Relaxed structures: Ga2AlAsSb2

Films of Ga2AlAsSb2 with (010) faces were cut to different thicknesses. Each has the bulk's composition, and bare surfaces. Indices refer to the conventional cell of the ordered crystal (Imm2). On the tetragonal axes of the simpler crystal in which Al and Ga aren't told apart, (010) is of the type {100}. The in-plane lattice was held at the bulk's, and all atoms relaxed.

The (010) surface of Ga2AlAsSb2 (Imm2), 4.3 Å film, relaxed in PBE (GPAW):
12
Lattice="18.1026 0 0 0 4.2878 0 0 0 15.1494" pbc="T T F"
Sb 1.793 0 6.216
Sb 7.702 0 6.157
As 13.847 0 6.313
Ga 2.884 2.144 7.335
Ga 8.804 2.144 7.258
Al 14.753 2.144 7.267
Ga 11.935 0 7.815
Al 5.702 0 7.882
Ga 17.855 0 7.891
As 4.795 2.144 8.837
Sb 10.844 2.144 8.933
Sb 16.753 2.144 8.992

The (010) surface of Ga2AlAsSb2 (Imm2), 6.4 Å film, relaxed in PBE (GPAW):
18
Lattice="18.1026 0 0 0 4.2878 0 0 0 17.2987" pbc="T T F"
Sb 1.58 0 6.2
Sb 7.391 0 6.199
As 13.566 0 6.361
Ga 8.757 2.144 6.922
Al 14.748 2.144 6.93
Ga 2.931 2.144 6.956
Ga 0.369 0 8.649
Al 6.173 0 8.649
Ga 12.462 0 8.649
As 4.768 2.144 8.649
Sb 10.813 2.144 8.649
Sb 16.816 2.144 8.649
Ga 2.931 2.144 10.342
Ga 8.757 2.144 10.377
Al 14.748 2.144 10.368
As 13.566 0 10.938
Sb 1.58 0 11.099
Sb 7.391 0 11.1

The (010) surface of Ga2AlAsSb2 (Imm2), 8.6 Å film, relaxed in PBE (GPAW):
24
Lattice="18.1026 0 0 0 4.2878 0 0 0 19.4481" pbc="T T F"
Sb 1.744 0 6.181
Sb 7.304 0 6.246
As 13.499 0 6.269
Al 14.639 2.144 6.915
Ga 8.629 2.144 7.049
Ga 2.957 2.144 7.161
Ga 0.235 0 8.419
Ga 12.299 0 8.475
Sb 16.73 2.144 8.561
Al 6.092 0 8.667
Sb 10.706 2.144 8.703
As 4.728 2.144 8.89
As 13.779 0 10.558
Sb 1.655 0 10.745
Al 15.144 2.144 10.781
Sb 7.679 0 10.887
Ga 3.248 2.144 10.973
Ga 9.286 2.144 11.029
Ga 12.008 0 12.287
Ga 17.68 0 12.4
Al 5.588 0 12.534
As 4.448 2.144 13.179
Sb 16.355 2.144 13.202
Sb 10.796 2.144 13.267
